Cd2LaPt (Cmcm)

This crystal was built from Mg2LaPd (Cmcm) by replacing Pd by Pt, then replacing Mg by Cd.

Method
The DFT code relaxed the cell in r2SCAN, with the DFT code's soft PAW datasets, plane waves to 500 eV, Gaussian smearing of 0.1 eV. A copy was also relaxed with the hybrid HSE06, PBEsol and the machine-learned potential PET-MAD-S 1.6.

Computing times, on virtual CPUs of a shared AMD EPYC server
Method | k-points | One run
r2SCAN | 9×9×4 | 92 s on 1 CPU
PBEsol | 9×9×4 | 44 s on 1 CPU
r2SCAN+SOC | 9×9×4 | 74 s on 4 CPUs
HSE06 | 7×7×3 | 42 s on 6 CPUs
PET-MAD-S 1.6 | n/a | under 1 s on 1 CPU
One run is the wall time to compute the 8-atom cell from scratch, at fixed geometry with those k-points, plus any analysis of its bands, orbitals and charges, which differs between methods.

HSE06 tends to make a metal's bands too wide and its moments too large, so a GGA is often nearer to measurement. The density of states is a broadened average over interpolated bands, and can be 20% or more from the value at the Fermi level itself.

Structure
data_Cd2LaPt
_symmetry_space_group_name_H-M 'Cmcm'
_symmetry_Int_Tables_number 63
_cell_length_a 4.303
_cell_length_b 10.111
_cell_length_c 8.58
_cell_angle_alpha 90
_cell_angle_beta 90
_cell_angle_gamma 90
loop_
_atom_site_label
_atom_site_fract_x
_atom_site_fract_y
_atom_site_fract_z
Cd1 0 0.6452 0.0481
Pt1 0 0.2227 0.25
La1 0 0.0656 0.75

Properties
Formation energy (eV/atom): r2SCAN gives −0.760, HSE06 gives −0.788, PBEsol gives −0.672, PET-MAD-S 1.6 gives −0.719
Volume per atom (Å³): r2SCAN gives 23.33, HSE06 gives 23.49, PBEsol gives 22.54, PET-MAD-S 1.6 gives 23.17
Bulk modulus (GPa): PBEsol gives 87, PET-MAD-S 1.6 gives 71
Density of states at E_F (states/eV per atom): r2SCAN gives 0.39, HSE06 gives 0.31, PBEsol gives 0.42
Shear modulus (GPa): PBEsol gives 34, PET-MAD-S 1.6 gives 22
Debye temperature from elasticity (K): PBEsol gives 215, PET-MAD-S 1.6 gives 174
Highest phonon at Γ (cm⁻¹): HSE06 gives 143, PBEsol gives 146, PET-MAD-S 1.6 gives 134

It has no band gap in r2SCAN. It has none in HSE06 either.

Stability
At 0 K, PBEsol finds no imaginary vibration at the zone centre.